Relaxed structures: Pd2Ge

In Pd2Ge, every Pd atom was replaced by Ru or Rh. Each began in the structure of Pd2Ge, and the atoms and the lattice relaxed within its symmetry.

Pd2Ge (P-62m), relaxed in rSCAN (VASP):
{"group": "P-62m", "cell": {"a": 6.692, "c": 3.489}, "sites": [["Ge", "1a", 0, 0, 0], ["Ge", "2d", "1/3", "2/3", 0.5], ["Pd", "3f", 0, 0.6068, 0], ["Pd", "3g", 0, 0.2671, 0.5]]}

Pd2Ge (P-62m), relaxed in OFR2 (VASP):
{"group": "P-62m", "cell": {"a": 6.66, "c": 3.481}, "sites": [["Ge", "1a", 0, 0, 0], ["Ge", "2d", "1/3", "2/3", 0.5], ["Pd", "3f", 0, 0.6074, 0], ["Pd", "3g", 0, 0.2677, 0.5]]}

Ru2Ge (P-62m), relaxed in rSCAN (VASP):
{"group": "P-62m", "cell": {"a": 6.201, "c": 3.852}, "sites": [["Ge", "1a", 0, 0, 0], ["Ge", "2d", "1/3", "2/3", 0.5], ["Ru", "3f", 0, 0.5933, 0], ["Ru", "3g", 0, 0.2531, 0.5]]}

Ru2Ge (P-62m), relaxed in OFR2 (VASP):
{"group": "P-62m", "cell": {"a": 6.19, "c": 3.844}, "sites": [["Ge", "1a", 0, 0, 0], ["Ge", "2d", "1/3", "2/3", 0.5], ["Ru", "3f", 0, 0.5936, 0], ["Ru", "3g", 0, 0.2532, 0.5]]}

Rh2Ge (P-62m), relaxed in PBEsol (our DFT code):
{"group": "P-62m", "cell": {"a": 6.253, "c": 3.758}, "sites": [["Ge", "1a", 0, 0, 0], ["Ge", "2d", "1/3", "2/3", 0.5], ["Rh", "3f", 0, 0.5958, 0], ["Rh", "3g", 0, 0.2562, 0.5]]}

Rh2Ge (P-62m), relaxed in rSCAN (VASP):
{"group": "P-62m", "cell": {"a": 6.277, "c": 3.783}, "sites": [["Ge", "1a", 0, 0, 0], ["Ge", "2d", "1/3", "2/3", 0.5], ["Rh", "3f", 0, 0.5968, 0], ["Rh", "3g", 0, 0.2567, 0.5]]}

Rh2Ge (P-62m), relaxed in OFR2 (VASP):
{"group": "P-62m", "cell": {"a": 6.264, "c": 3.769}, "sites": [["Ge", "1a", 0, 0, 0], ["Ge", "2d", "1/3", "2/3", 0.5], ["Rh", "3f", 0, 0.5969, 0], ["Rh", "3g", 0, 0.2567, 0.5]]}

Rh2Ge (P-62m), held on the lattice of Pd2Ge, relaxed in r2SCAN (our DFT code):
{"group": "P-62m", "cell": {"a": 6.682, "c": 3.5}, "sites": [["Ge", "1a", 0, 0, 0], ["Ge", "2d", "1/3", "2/3", 0.5], ["Rh", "3f", 0, 0.6045, 0], ["Rh", "3g", 0, 0.2615, 0.5]]}

Rh2Ge (P-62m), held on the lattice of Pd2Ge, relaxed in PBEsol (our DFT code):
{"group": "P-62m", "cell": {"a": 6.67, "c": 3.439}, "sites": [["Ge", "1a", 0, 0, 0], ["Ge", "2d", "1/3", "2/3", 0.5], ["Rh", "3f", 0, 0.6045, 0], ["Rh", "3g", 0, 0.2626, 0.5]]}

Rh2Ge (P-62m), held on the lattice of Pd2Ge, relaxed in rSCAN (VASP):
{"group": "P-62m", "cell": {"a": 6.693, "c": 3.488}, "sites": [["Ge", "1a", 0, 0, 0], ["Ge", "2d", "1/3", "2/3", 0.5], ["Rh", "3f", 0, 0.6041, 0], ["Rh", "3g", 0, 0.2615, 0.5]]}

Rh2Ge (P-62m), held on the lattice of Pd2Ge, relaxed in OFR2 (VASP):
{"group": "P-62m", "cell": {"a": 6.661, "c": 3.481}, "sites": [["Ge", "1a", 0, 0, 0], ["Ge", "2d", "1/3", "2/3", 0.5], ["Rh", "3f", 0, 0.6049, 0], ["Rh", "3g", 0, 0.2625, 0.5]]}
